Relaxed structures: ScZnInO4

In ScZnInO4, one Sc atom in 4 was replaced by Mn or Ga. All runs used one cell of 28 atoms, in which the atoms and the lattice relaxed.

Mn substituting for Sc in ScZnInO4 (Imma), 1 in 4, spin-polarized, relaxed in PBE (VASP):
{"group": "P2/m", "cell": {"a": 6.212, "b": 6.304, "c": 9.019, "beta": 90.29}, "sites": [["In", "4o", 0.2458, 0.2525, 0.25], ["Mn", "1b", 0, 0.5, 0], ["O", "2m", 0.0076, 0, 0.2624], ["O", "2m", 0.4894, 0, 0.2564], ["O", "2n", 0.0082, 0.5, 0.2453], ["O", "2n", 0.4923, 0.5, 0.2359], ["O", "4o", 0.235, 0.2794, 0.0022], ["O", "4o", 0.2516, 0.2288, 0.4964], ["Sc", "1c", 0, 0, 0.5], ["Sc", "1e", 0.5, 0.5, 0], ["Sc", "1g", 0.5, 0, 0.5], ["Zn", "2m", 0.2445, 0, 0.8755], ["Zn", "2n", 0.2496, 0.5, 0.6222]]}

Ga substituting for Sc in ScZnInO4 (Imma), 1 in 4, relaxed in PBE (VASP):
{"group": "P2/m", "cell": {"a": 6.257, "b": 6.323, "c": 8.903, "beta": 90.11}, "sites": [["Ga", "1b", 0, 0.5, 0], ["In", "4o", 0.2472, 0.2505, 0.2478], ["O", "2m", 0.0086, 0, 0.2612], ["O", "2m", 0.4899, 0, 0.2584], ["O", "2n", 0.0068, 0.5, 0.2295], ["O", "2n", 0.4893, 0.5, 0.239], ["O", "4o", 0.2422, 0.2754, 0.0017], ["O", "4o", 0.2495, 0.2303, 0.4972], ["Sc", "1c", 0, 0, 0.5], ["Sc", "1e", 0.5, 0.5, 0], ["Sc", "1g", 0.5, 0, 0.5], ["Zn", "2m", 0.2461, 0, 0.8777], ["Zn", "2n", 0.2511, 0.5, 0.6261]]}
